Relaxed structures: AlBNP

In AlBNP, every Al atom was replaced by Ga or In. Each began in the structure of AlBNP, and the atoms and the lattice relaxed within its symmetry.

AlBNP (Pmc21), relaxed in LDA (GPAW):
{"group": "Pmc2_1", "cell": {"a": 3.201, "b": 5.684, "c": 4.97}, "sites": [["Al", "2b", 0.5, 0.2211, 0.9437], ["B", "2a", 0, 0.3819, 0.535], ["N", "2a", 0, 0.3881, 0.8614], ["P", "2b", 0.5, 0.1971, 0.4099]]}

AlBNP (Pmc21), relaxed in vdW-DF2 (VASP):
{"group": "Pmc2_1", "cell": {"a": 3.255, "b": 5.774, "c": 5.17}, "sites": [["Al", "2b", 0.5, 0.2199, 0.9553], ["B", "2a", 0, 0.3787, 0.5272], ["N", "2a", 0, 0.3822, 0.8607], ["P", "2b", 0.5, 0.1981, 0.4069]]}

GaBNP (Pmc21), relaxed in LDA (GPAW):
{"group": "Pmc2_1", "cell": {"a": 3.215, "b": 5.669, "c": 5.099}, "sites": [["B", "2a", 0, 0.3815, 0.5282], ["Ga", "2b", 0.5, 0.2131, 0.963], ["N", "2a", 0, 0.3936, 0.8482], ["P", "2b", 0.5, 0.2004, 0.4106]]}

GaBNP (Pmc21), relaxed in vdW-DF2 (VASP):
{"group": "Pmc2_1", "cell": {"a": 3.302, "b": 5.832, "c": 5.271}, "sites": [["B", "2a", 0, 0.3818, 0.522], ["Ga", "2b", 0.5, 0.2094, 0.9685], ["N", "2a", 0, 0.3903, 0.8497], ["P", "2b", 0.5, 0.2041, 0.4097]]}

InBNP (Pmc21), relaxed in PBEsol (VASP):
{"group": "Pmc2_1", "cell": {"a": 3.367, "b": 6.249, "c": 5.187}, "sites": [["B", "2a", 0, 0.3962, 0.5266], ["In", "2b", 0.5, 0.204, 0.9536], ["N", "2a", 0, 0.414, 0.8398], ["P", "2b", 0.5, 0.2155, 0.43]]}

InBNP (Pmc21), relaxed in LDA (GPAW):
{"group": "Pmc2_1", "cell": {"a": 3.334, "b": 6.178, "c": 5.157}, "sites": [["B", "2a", 0, 0.3956, 0.5268], ["In", "2b", 0.5, 0.2047, 0.9542], ["N", "2a", 0, 0.4134, 0.8398], ["P", "2b", 0.5, 0.2147, 0.4292]]}

GaBNP (Pmc21), held on the lattice of AlBNP, relaxed in r2SCAN (VASP):
{"group": "Pmc2_1", "cell": {"a": 3.223, "b": 5.713, "c": 5.02}, "sites": [["B", "2a", 0, 0.3794, 0.5272], ["Ga", "2b", 0.5, 0.2137, 0.9611], ["N", "2a", 0, 0.391, 0.8522], ["P", "2b", 0.5, 0.1974, 0.4094]]}

GaBNP (Pmc21), held on the lattice of AlBNP, relaxed in PBEsol (VASP):
{"group": "Pmc2_1", "cell": {"a": 3.223, "b": 5.718, "c": 5.0}, "sites": [["B", "2a", 0, 0.3803, 0.528], ["Ga", "2b", 0.5, 0.2148, 0.9597], ["N", "2a", 0, 0.3928, 0.8516], ["P", "2b", 0.5, 0.1969, 0.4107]]}

GaBNP (Pmc21), held on the lattice of AlBNP, relaxed in LDA (GPAW):
{"group": "Pmc2_1", "cell": {"a": 3.201, "b": 5.683, "c": 4.971}, "sites": [["B", "2a", 0, 0.3814, 0.5287], ["Ga", "2b", 0.5, 0.2136, 0.9592], ["N", "2a", 0, 0.3962, 0.8496], ["P", "2b", 0.5, 0.1983, 0.4125]]}

GaBNP (Pmc21), held on the lattice of AlBNP, relaxed in vdW-DF2 (VASP):
{"group": "Pmc2_1", "cell": {"a": 3.255, "b": 5.774, "c": 5.172}, "sites": [["B", "2a", 0, 0.3807, 0.524], ["Ga", "2b", 0.5, 0.2087, 0.9669], ["N", "2a", 0, 0.3907, 0.8492], ["P", "2b", 0.5, 0.2027, 0.4099]]}
